Relaxed structures: MoPd12Sn3

One point defect at a time was put into MoPd12Sn3: Sn vacancy (site 1 of 2); Sn vacancy (site 2 of 2). The perfect cell has 32 atoms. Its lattice was held, and the atoms relaxed.

MoPd12Sn3 (P4/mmm), spin-polarized, relaxed in r2SCAN:
{"group": "P4/mmm", "cell": {"a": 3.977, "c": 15.933}, "sites": [["Mo", "1a", 0, 0, 0], ["Pd", "1c", 0.5, 0.5, 0], ["Pd", "1d", 0.5, 0.5, 0.5], ["Pd", "2h", 0.5, 0.5, 0.2455], ["Pd", "4i", 0, 0.5, 0.1186], ["Pd", "4i", 0, 0.5, 0.3734], ["Sn", "1b", 0, 0, 0.5], ["Sn", "2g", 0, 0, 0.25]]}

MoPd12Sn3 (P4/mmm), spin-polarized, relaxed in PBEsol:
{"group": "P4/mmm", "cell": {"a": 3.946, "c": 15.835}, "sites": [["Mo", "1a", 0, 0, 0], ["Pd", "1c", 0.5, 0.5, 0], ["Pd", "1d", 0.5, 0.5, 0.5], ["Pd", "2h", 0.5, 0.5, 0.2451], ["Pd", "4i", 0, 0.5, 0.1179], ["Pd", "4i", 0, 0.5, 0.3734], ["Sn", "1b", 0, 0, 0.5], ["Sn", "2g", 0, 0, 0.2502]]}

A neutral Sn vacancy (site 1 of 2) in MoPd12Sn3 (P4/mmm), 32-atom cell, spin-polarized, relaxed in r2SCAN:
{"group": "I4/mmm", "cell": {"a": 5.624, "c": 31.866}, "sites": [["Mo", "4e", 0, 0, 0.2497], ["Pd", "4c", 0, 0.5, 0], ["Pd", "4d", 0, 0.5, 0.25], ["Pd", "8g", 0, 0.5, 0.1271], ["Pd", "16m", 0.2486, 0.2486, 0.0619], ["Pd", "16m", 0.2496, 0.2496, 0.3093], ["Sn", "2b", 0, 0, 0.5], ["Sn", "4e", 0, 0, 0.1218], ["Sn", "4e", 0, 0, 0.3785]]}

A neutral Sn vacancy (site 1 of 2) in MoPd12Sn3 (P4/mmm), 32-atom cell, spin-polarized, relaxed in PBEsol:
{"group": "I4/mmm", "cell": {"a": 5.58, "c": 31.67}, "sites": [["Mo", "4e", 0, 0, 0.2497], ["Pd", "4c", 0, 0.5, 0], ["Pd", "4d", 0, 0.5, 0.25], ["Pd", "8g", 0, 0.5, 0.1272], ["Pd", "16m", 0.2479, 0.2479, 0.0616], ["Pd", "16m", 0.2495, 0.2495, 0.3091], ["Sn", "2b", 0, 0, 0.5], ["Sn", "4e", 0, 0, 0.122], ["Sn", "4e", 0, 0, 0.3786]]}

A neutral Sn vacancy (site 2 of 2) in MoPd12Sn3 (P4/mmm), 32-atom cell, spin-polarized, relaxed in r2SCAN:
{"group": "I4mm", "cell": {"a": 5.624, "c": 31.866}, "sites": [["Mo", "2a", 0, 0, 0.0021], ["Mo", "2a", 0, 0, 0.5029], ["Pd", "4b", 0, 0.5, 0.0009], ["Pd", "4b", 0, 0.5, 0.1229], ["Pd", "4b", 0, 0.5, 0.25], ["Pd", "4b", 0, 0.5, 0.378], ["Pd", "8c", 0.2473, 0.2473, 0.1851], ["Pd", "8c", 0.2483, 0.2483, 0.06], ["Pd", "8c", 0.2491, 0.2491, 0.813], ["Pd", "8c", 0.2494, 0.2494, 0.4419], ["Sn", "2a", 0, 0, 0.2471], ["Sn", "2a", 0, 0, 0.3738], ["Sn", "2a", 0, 0, 0.6253], ["Sn", "2a", 0, 0, 0.7455], ["Sn", "2a", 0, 0, 0.8747]]}

A neutral Sn vacancy (site 2 of 2) in MoPd12Sn3 (P4/mmm), 32-atom cell, spin-polarized, relaxed in PBEsol:
{"group": "I4mm", "cell": {"a": 5.58, "c": 31.67}, "sites": [["Mo", "2a", 0, 0, 0.0027], ["Mo", "2a", 0, 0, 0.5029], ["Pd", "4b", 0, 0.5, 0.0011], ["Pd", "4b", 0, 0.5, 0.1228], ["Pd", "4b", 0, 0.5, 0.2497], ["Pd", "4b", 0, 0.5, 0.3781], ["Pd", "8c", 0.2464, 0.2464, 0.1847], ["Pd", "8c", 0.2476, 0.2476, 0.0601], ["Pd", "8c", 0.2491, 0.2491, 0.8129], ["Pd", "8c", 0.2496, 0.2496, 0.4421], ["Sn", "2a", 0, 0, 0.2472], ["Sn", "2a", 0, 0, 0.3739], ["Sn", "2a", 0, 0, 0.6254], ["Sn", "2a", 0, 0, 0.7453], ["Sn", "2a", 0, 0, 0.8747]]}
